Relaxed structures: Hf2ZrCN2

In Hf2ZrCN2, every Zr atom was replaced by V or Nb. Each began in the structure of Hf2ZrCN2, and the atoms and the lattice relaxed within its symmetry.

Hf2VCN2 (I4mm), spin-polarized, not the ground state, unstable to distortion according to a learned potential, relaxed in PBEsol (VASP) (doubtful):
{"group": "I4mm", "cell": {"a": 3.133, "c": 13.22}, "sites": [["C", "2a", 0, 0, 0.8297], ["Hf", "2a", 0, 0, 0.0027], ["Hf", "2a", 0, 0, 0.3257], ["N", "2a", 0, 0, 0.1652], ["N", "2a", 0, 0, 0.5052], ["V", "2a", 0, 0, 0.6714]]}

Hf2NbCN2 (I4mm), held on the lattice of Hf2ZrCN2, relaxed in PBEsol (VASP):
{"group": "I4mm", "cell": {"a": 3.212, "c": 13.714}, "sites": [["C", "2a", 0, 0, 0.8339], ["Hf", "2a", 0, 0, 0.3288], ["Hf", "2a", 0, 0, 0.9987], ["N", "2a", 0, 0, 0.165], ["N", "2a", 0, 0, 0.5014], ["Nb", "2a", 0, 0, 0.6722]]}
